InB2P3 (Cmcm)

InB2P3 was modelled from AlB2N3 (Cmcm; itself made from BN by substitution) by replacing N by P, then replacing Al by In.

Method
We optimised the atoms and lattice with plane-wave rev-vdW-DF2 in VASP, keeping the symmetry.

Computing times, on virtual CPUs of a shared server
Method | k-points | One run
rev-vdW-DF2 (VASP) | 9×9×4 | not given
r2SCAN (GPAW) | 9×9×4 | 11 min on 8 CPUs
One run is the wall time to compute the 12-atom cell from scratch, at fixed geometry with those k-points, plus any analysis of its bands, orbitals and charges, which differs between methods.

The cell's proportions changed by 58% as it relaxed. A machine-learned potential finds that this structure, once disturbed, distorts and gains at least 354 meV per atom. The density of states is a broadened average over interpolated bands, and can be 20% or more from the value at the Fermi level itself. The orbitals' densities at the program's own Fermi level add up to more than the rev-vdW-DF2 density of states. Two such values in three are over 10% too low, and some by half. The formation energy's elemental references include orthorhombic P.

Structure
The crystal is orthorhombic (Cmcm). Its primitive cell in fractional coordinates:
a, b, c = 3.138, 11.643, 5.395 Å; α, β, γ = 90°, 90°, 82.25°
B 0.5998 0.8004 0.75
B 0.0258 0.9485 0.25
B 0.9742 0.0515 0.75
B 0.4002 0.1996 0.25
P 0.0557 0.8887 0.75
P 0.571 0.8579 0.25
P 0.429 0.1421 0.75
P 0.9443 0.1113 0.25
P 0.6832 0.6336 0.75
P 0.3168 0.3664 0.25
In 0.6917 0.6165 0.25
In 0.3083 0.3835 0.75

Properties
Method | Formation energy (eV/atom) | Volume per atom (Å³) | Density of states within 0.4 eV of E_F (states/eV per atom)
rev-vdW-DF2 | 0.183 | 16.28 | 0.27

It has no band gap in rev-vdW-DF2. With 11×11×6 k-points in place of 9×9×4, rev-vdW-DF2 gives a density of states within 0.4 eV of E_F of 0.32 states/eV per atom.

Stability
In rev-vdW-DF2 it is unstable against its elements.